Relaxed structures: ZrTiC

In ZrTiC, every Zr atom was replaced by V or Hf. Each began in the structure of ZrTiC, and the atoms and the lattice relaxed within its symmetry.

ZrTiC (R3m), relaxed in rev-vdW-DF2 (VASP):
{"group": "R3m", "cell": {"a": 3.205, "c": 15.113}, "sites": [["C", "3a", 0, 0, 0.5077], ["Ti", "3a", 0, 0, 0.2424], ["Zr", "3a", 0, 0, 0.7499]]}

VTiC (R3m), relaxed in PBEsol (our DFT code):
{"group": "R3m", "cell": {"a": 2.983, "c": 13.685}, "sites": [["C", "3a", 0, 0, 0.4956], ["Ti", "3a", 0, 0, 0.2493], ["V", "3a", 0, 0, 0.755]]}

VTiC (R3m), relaxed in rev-vdW-DF2 (VASP):
{"group": "R3m", "cell": {"a": 3.003, "c": 13.721}, "sites": [["C", "3a", 0, 0, 0.4955], ["Ti", "3a", 0, 0, 0.2498], ["V", "3a", 0, 0, 0.7546]]}

HfTiC (R3m), relaxed in rev-vdW-DF2 (VASP):
{"group": "R3m", "cell": {"a": 3.182, "c": 14.929}, "sites": [["C", "3a", 0, 0, 0.5061], ["Hf", "3a", 0, 0, 0.7504], ["Ti", "3a", 0, 0, 0.2435]]}

VTiC (R3m), held on the lattice of ZrTiC, relaxed in PBEsol (our DFT code):
{"group": "R3m", "cell": {"a": 3.186, "c": 15.096}, "sites": [["C", "3a", 0, 0, 0.5037], ["Ti", "3a", 0, 0, 0.7618], ["V", "3a", 0, 0, 0.2344]]}

VTiC (R3m), held on the lattice of ZrTiC, relaxed in rev-vdW-DF2 (VASP):
{"group": "R3m", "cell": {"a": 3.205, "c": 15.114}, "sites": [["C", "3a", 0, 0, 0.4962], ["Ti", "3a", 0, 0, 0.2391], ["V", "3a", 0, 0, 0.7647]]}

VTiC (R3m), held on the lattice of ZrTiC, relaxed in r2SCAN (our DFT code):
{"group": "R3m", "cell": {"a": 3.218, "c": 15.226}, "sites": [["C", "3a", 0, 0, 0.4961], ["Ti", "3a", 0, 0, 0.2376], ["V", "3a", 0, 0, 0.7663]]}
